Relaxed structures: Ti3Au

In Ti3Au, every Au atom was replaced by Zn or Rh. Each began in the structure of Ti3Au, and the atoms and the lattice relaxed within its symmetry.

Ti3Zn (Pm-3n), relaxed in PBEsol (our DFT code):
{"group": "Pm-3n", "cell": {"a": 4.985}, "sites": [["Ti", "6c", 0, 0.5, 0.25], ["Zn", "2a", 0, 0, 0]]}

Ti3Zn (Pm-3n), relaxed in PBEsol+SOC (VASP):
{"group": "Pm-3n", "cell": {"a": 4.986}, "sites": [["Ti", "6c", 0, 0.5, 0.25], ["Zn", "2a", 0, 0, 0]]}

Ti3Zn (Pm-3n), relaxed in MS-PBEl (VASP):
{"group": "Pm-3n", "cell": {"a": 5.046}, "sites": [["Ti", "6c", 0, 0.5, 0.25], ["Zn", "2a", 0, 0, 0]]}

Ti3Zn (Pm-3n), relaxed in r2SCAN+D3(BJ)-ATM (our DFT code):
{"group": "Pm-3n", "cell": {"a": 5.011}, "sites": [["Ti", "6c", 0, 0.5, 0.25], ["Zn", "2a", 0, 0, 0]]}

Ti3Zn (Pm-3n), relaxed in HSE06 (our DFT code):
{"group": "Pm-3n", "cell": {"a": 5.05}, "sites": [["Ti", "6c", 0, 0.5, 0.25], ["Zn", "2a", 0, 0, 0]]}

Ti3Zn (Pm-3n), relaxed in HISS (our DFT code):
{"group": "Pm-3n", "cell": {"a": 5.041}, "sites": [["Ti", "6c", 0, 0.5, 0.25], ["Zn", "2a", 0, 0, 0]]}

Ti3Zn (Pm-3n), relaxed in vdW-DF-C09 (SIESTA):
{"group": "Pm-3n", "cell": {"a": 4.985}, "sites": [["Ti", "6c", 0, 0.5, 0.25], ["Zn", "2a", 0, 0, 0]]}

Ti3Rh (Pm-3n), relaxed in PBEsol+SOC (VASP):
{"group": "Pm-3n", "cell": {"a": 4.957}, "sites": [["Rh", "2a", 0, 0, 0], ["Ti", "6c", 0, 0.5, 0.25]]}

Ti3Rh (Pm-3n), relaxed in MS-PBEl (VASP):
{"group": "Pm-3n", "cell": {"a": 5.011}, "sites": [["Rh", "2a", 0, 0, 0], ["Ti", "6c", 0, 0.5, 0.25]]}

Ti3Rh (Pm-3n), relaxed in r2SCAN+D3(BJ)-ATM (our DFT code):
{"group": "Pm-3n", "cell": {"a": 4.985}, "sites": [["Rh", "2a", 0, 0, 0], ["Ti", "6c", 0, 0.5, 0.25]]}

Ti3Rh (Pm-3n), relaxed in HSE06 (our DFT code):
{"group": "Pm-3n", "cell": {"a": 4.99}, "sites": [["Rh", "2a", 0, 0, 0], ["Ti", "6c", 0, 0.5, 0.25]]}

Ti3Rh (Pm-3n), relaxed in HISS (our DFT code):
{"group": "Pm-3n", "cell": {"a": 4.98}, "sites": [["Rh", "2a", 0, 0, 0], ["Ti", "6c", 0, 0.5, 0.25]]}

Ti3Rh (Pm-3n), relaxed in vdW-DF-C09 (SIESTA):
{"group": "Pm-3n", "cell": {"a": 4.966}, "sites": [["Rh", "2a", 0, 0, 0], ["Ti", "6c", 0, 0.5, 0.25]]}

Ti3Rh (Pm-3n), held on the lattice of Ti3Au, relaxed in r2SCAN (our DFT code):
{"group": "Pm-3n", "cell": {"a": 5.085}, "sites": [["Rh", "2a", 0, 0, 0], ["Ti", "6c", 0, 0.5, 0.25]]}

Ti3Rh (Pm-3n), held on the lattice of Ti3Au, relaxed in PBEsol (our DFT code):
{"group": "Pm-3n", "cell": {"a": 5.042}, "sites": [["Rh", "2a", 0, 0, 0], ["Ti", "6c", 0, 0.5, 0.25]]}

Ti3Rh (Pm-3n), held on the lattice of Ti3Au, relaxed in PBEsol+SOC (VASP):
{"group": "Pm-3n", "cell": {"a": 5.035}, "sites": [["Rh", "2a", 0, 0, 0], ["Ti", "6c", 0, 0.5, 0.25]]}

Ti3Rh (Pm-3n), held on the lattice of Ti3Au, relaxed in MS-PBEl (VASP):
{"group": "Pm-3n", "cell": {"a": 5.089}, "sites": [["Rh", "2a", 0, 0, 0], ["Ti", "6c", 0, 0.5, 0.25]]}

Ti3Rh (Pm-3n), held on the lattice of Ti3Au, relaxed in r2SCAN+D3(BJ)-ATM (our DFT code):
{"group": "Pm-3n", "cell": {"a": 5.067}, "sites": [["Rh", "2a", 0, 0, 0], ["Ti", "6c", 0, 0.5, 0.25]]}

Ti3Rh (Pm-3n), held on the lattice of Ti3Au, relaxed in HSE06 (our DFT code):
{"group": "Pm-3n", "cell": {"a": 5.075}, "sites": [["Rh", "2a", 0, 0, 0], ["Ti", "6c", 0, 0.5, 0.25]]}

Ti3Rh (Pm-3n), held on the lattice of Ti3Au, relaxed in HISS (our DFT code):
{"group": "Pm-3n", "cell": {"a": 5.063}, "sites": [["Rh", "2a", 0, 0, 0], ["Ti", "6c", 0, 0.5, 0.25]]}

Ti3Rh (Pm-3n), held on the lattice of Ti3Au, relaxed in vdW-DF-C09 (SIESTA):
{"group": "Pm-3n", "cell": {"a": 5.049}, "sites": [["Rh", "2a", 0, 0, 0], ["Ti", "6c", 0, 0.5, 0.25]]}
